Relaxed structures: ZrTi2Ga4

In ZrTi2Ga4, one Zr atom in 4 was replaced by Nb, Hf or Ta. All runs used one cell of 28 atoms, in which the atoms and the lattice relaxed.

ZrTi2Ga4 (I4/mmm), relaxed in PBEsol:
{"group": "I4/mmm", "cell": {"a": 6.492, "c": 5.381}, "sites": [["Ga", "8h", 0.1958, 0.1958, 0.5], ["Ti", "4d", 0, 0.5, 0.25], ["Zr", "2a", 0, 0, 0]]}

Nb substituting for Zr in ZrTi2Ga4 (I4/mmm), 1 in 4, relaxed in PBEsol:
{"group": "I4/mmm", "cell": {"a": 9.144, "c": 10.736}, "sites": [["Ga", "8i", 0, 0.2988, 0], ["Ga", "8j", 0, 0.3067, 0.5], ["Ga", "16n", 0, 0.1949, 0.2466], ["Nb", "2a", 0, 0, 0], ["Ti", "16m", 0.2489, 0.2489, 0.3746], ["Zr", "2b", 0, 0, 0.5], ["Zr", "4d", 0, 0.5, 0.25]]}

Nb substituting for Zr in ZrTi2Ga4 (I4/mmm), 1 in 4, relaxed in r2SCAN:
{"group": "I4/mmm", "cell": {"a": 9.185, "c": 10.857}, "sites": [["Ga", "8i", 0, 0.2992, 0], ["Ga", "8j", 0, 0.3077, 0.5], ["Ga", "16n", 0, 0.1941, 0.2453], ["Nb", "2a", 0, 0, 0], ["Ti", "16m", 0.2482, 0.2482, 0.3746], ["Zr", "2b", 0, 0, 0.5], ["Zr", "4d", 0, 0.5, 0.25]]}

Hf substituting for Zr in ZrTi2Ga4 (I4/mmm), 1 in 4, relaxed in PBEsol:
{"group": "I4/mmm", "cell": {"a": 9.172, "c": 10.762}, "sites": [["Ga", "8i", 0, 0.3032, 0], ["Ga", "8j", 0, 0.3046, 0.5], ["Ga", "16n", 0, 0.1958, 0.2505], ["Hf", "2a", 0, 0, 0], ["Ti", "16m", 0.2498, 0.2498, 0.1249], ["Zr", "2b", 0, 0, 0.5], ["Zr", "4d", 0, 0.5, 0.25]]}

Hf substituting for Zr in ZrTi2Ga4 (I4/mmm), 1 in 4, relaxed in r2SCAN:
{"group": "I4/mmm", "cell": {"a": 9.214, "c": 10.88}, "sites": [["Ga", "8i", 0, 0.3036, 0], ["Ga", "8j", 0, 0.3053, 0.5], ["Ga", "16n", 0, 0.195, 0.2505], ["Hf", "2a", 0, 0, 0], ["Ti", "16m", 0.2498, 0.2498, 0.125], ["Zr", "2b", 0, 0, 0.5], ["Zr", "4d", 0, 0.5, 0.25]]}

Ta substituting for Zr in ZrTi2Ga4 (I4/mmm), 1 in 4, relaxed in PBEsol:
{"group": "I4/mmm", "cell": {"a": 9.138, "c": 10.734}, "sites": [["Ga", "8i", 0, 0.2988, 0], ["Ga", "8j", 0, 0.3067, 0.5], ["Ga", "16n", 0, 0.1949, 0.2474], ["Ta", "2a", 0, 0, 0], ["Ti", "16m", 0.2494, 0.2494, 0.3747], ["Zr", "2b", 0, 0, 0.5], ["Zr", "4d", 0, 0.5, 0.25]]}

Ta substituting for Zr in ZrTi2Ga4 (I4/mmm), 1 in 4, relaxed in r2SCAN:
{"group": "I4/mmm", "cell": {"a": 9.178, "c": 10.851}, "sites": [["Ga", "8i", 0, 0.299, 0], ["Ga", "8j", 0, 0.3078, 0.5], ["Ga", "16n", 0, 0.1941, 0.246], ["Ta", "2a", 0, 0, 0], ["Ti", "16m", 0.2487, 0.2487, 0.3746], ["Zr", "2b", 0, 0, 0.5], ["Zr", "4d", 0, 0.5, 0.25]]}
